Relaxed structures: SnSSe

One point defect at a time was put into SnSSe: Se-on-S antisite; Sn interstitial. The perfect cell has 24 atoms. Its lattice was held, and the atoms relaxed.

A neutral Se-on-S antisite in SnSSe (P-3m1), 24-atom cell, relaxed in PBE+D3(BJ):
{"group": "P3m1", "cell": {"a": 7.509, "c": 11.813}, "sites": [["S", "1c", "2/3", "1/3", 0.6163], ["S", "3d", 0.1675, 0.3349, 0.6171], ["S", "3d", 0.5002, 0.0004, 0.3819], ["Se", "1a", 0, 0, 0.3955], ["Se", "1a", 0, 0, 0.8762], ["Se", "1c", "2/3", "1/3", 0.1215], ["Se", "3d", 0.1667, 0.3334, 0.122], ["Se", "3d", 0.5005, 0.0011, 0.877], ["Sn", "1b", "1/3", "2/3", 0.2591], ["Sn", "1b", "1/3", "2/3", 0.7416], ["Sn", "3d", 0.3336, 0.1668, 0.7397], ["Sn", "3d", 0.3352, 0.1676, 0.2587]]}

A neutral Sn interstitial in SnSSe (P-3m1), 24-atom cell, relaxed in PBE+D3(BJ):
{"group": "P-3m1", "cell": {"a": 7.509, "c": 11.813}, "sites": [["S", "2d", "1/3", "2/3", 0.6069], ["S", "6i", 0.1694, 0.3387, 0.4003], ["Se", "2d", "1/3", "2/3", 0.133], ["Se", "6i", 0.1757, 0.3514, 0.8682], ["Sn", "1a", 0, 0, 0], ["Sn", "2c", 0, 0, 0.284], ["Sn", "6i", 0.0083, 0.5041, 0.2761]]}
